Relaxed structures: TaW3

Films of TaW3 with (010) faces were cut to different thicknesses. Each has the bulk's composition, and bare surfaces. Indices refer to the conventional cell of the ordered crystal (Cmmm). On the cubic axes of the simpler crystal in which Ta and W aren't told apart, (010) is of the type {110}. The in-plane lattice was held at the bulk's, and all atoms relaxed.

The (010) surface of TaW3 (Cmmm), 4.5 Å film, relaxed in PBEsol (Quantum ESPRESSO):
8
Lattice="8.9826 0 0 0 3.1762 0 0 0 15.254" pbc="T T F"
Ta 4.491 0 6.456
W 0 0 6.634
W 2.266 1.588 6.623
W 6.716 1.588 6.623
W 2.266 0 8.631
W 6.716 0 8.631
W 0 1.588 8.62
Ta 4.491 1.588 8.798

The (010) surface of TaW3 (Cmmm), 6.8 Å film, relaxed in PBEsol (Quantum ESPRESSO):
12
Lattice="8.9826 0 0 0 3.1762 0 0 0 17.508" pbc="T T F"
Ta 4.491 0 6.428
W 0 0 6.581
W 2.193 1.588 6.596
W 6.79 1.588 6.596
W 2.236 0 8.754
W 6.747 0 8.754
W 0 1.588 8.754
Ta 4.491 1.588 8.754
W 0 0 10.927
W 2.193 1.588 10.912
W 6.79 1.588 10.912
Ta 4.491 0 11.08

The (010) surface of TaW3 (Cmmm), 9.0 Å film, relaxed in PBEsol (Quantum ESPRESSO):
16
Lattice="8.9826 0 0 0 3.1762 0 0 0 19.762" pbc="T T F"
Ta 4.491 0 6.441
W 0 0 6.589
W 2.192 1.588 6.599
W 6.791 1.588 6.599
W 2.221 0 8.75
W 6.762 0 8.75
Ta 4.491 1.588 8.725
W 0 1.588 8.766
W 0 0 10.996
Ta 4.491 0 11.037
W 2.221 1.588 11.012
W 6.762 1.588 11.012
W 2.192 0 13.163
W 6.791 0 13.163
W 0 1.588 13.173
Ta 4.491 1.588 13.321
